Magnetic moments of La2Ni7As4 (Pmn21)

The starting structure is that of Nd2Ni7P4 (Pmn21), with Nd replaced by La, and P replaced by As.

VASP relaxed the atoms and the lattice in PBE, with PBE PAW potentials (Ni_pv, As, La), a 520 eV cutoff, Gaussian smearing of 0.1 eV and 7×3×3 k-points along the computed cell's own vectors. The spins are collinear and spin–orbit coupling is left out, so no moment has an orbital part. An atom's moment is the part within a sphere round it, so the atoms' moments needn't add up to the cell's.

Computing times, on virtual CPUs of a shared server
Method | k-points | Work | Runs | Total CPU time
PBE (VASP) | 7×3×3 | 1 cell of 26 atoms, relaxed | 5 | 15 h
A total includes any relaxation, mostly from another method's geometry, and further runs for band edges, spin states, other properties or references, whose cells and meshes can differ.

The PBE formation energy is against the pure elements, each relaxed by the same method, and has no fitted corrections. In a test on known compounds, such values lay typically 0.05 eV per atom from measured enthalpies, and over 0.18 in one case of ten. It doesn't show whether the crystal is stable against other compounds.

The crystal is orthorhombic (Pmn21). Its 26-atom cell in extended XYZ format, in Å:
26
Lattice="3.9578 0 0 0 9.4834 0 0 0 10.8008" pbc="T T T"
Ni 1.979 2.936 0.614
Ni 1.979 6.951 4.304
Ni 1.979 4.036 8.849
Ni 1.979 0.599 10.562
Ni 1.979 6.497 8.3
Ni 0 2.624 7.263
Ni 0 2.532 9.705
Ni 0 6.547 6.015
Ni 1.979 0.915 6.252
Ni 0 2.986 2.9
Ni 0 5.448 3.448
Ni 0 8.568 0.851
Ni 0 8.884 5.162
Ni 1.979 6.859 1.862
As 0 7.702 3.07
As 0 1.772 5.075
As 1.979 1.781 8.47
As 0 1.514 0.943
As 1.979 4.43 2.411
As 1.979 7.712 10.475
As 1.979 7.969 6.344
As 0 5.053 7.812
La 1.979 4.19 5.505
La 1.979 0.563 3.035
La 0 8.921 8.436
La 0 5.294 0.105

Spin moments in μB, in the same order of atoms:
PBE: 0.00 0.00 0.00 0.00 0.00 0.00 0.00 0.00 0.00 0.00 0.00 0.00 0.00 0.00 0.00 0.00 0.00 0.00 0.00 0.00 0.00 0.00 0.00 0.00 0.00 0.00

Property | Method and value
Net spin moment of the 26-atom cell | PBE gives 0.00 μB
Formation energy | PBE gives −0.665 eV/atom
Volume | PBE gives 15.59 Å³ per atom

In PBE the state given has no atom with a moment of 0.1 μB or more, and no gap or one of under 0.1 eV. Its spins started with sizes of 1.5 μB on Ni. The crystal was first relaxed from a start with parallel spins, and two other patterns of signs were then tried at that geometry. Both ended with much the same moments as the first. An order that wasn't tried may lie lower. The relaxation kept the symmetry of the atoms and their starting spins. Any distortions of under 0.02 Å were then averaged out.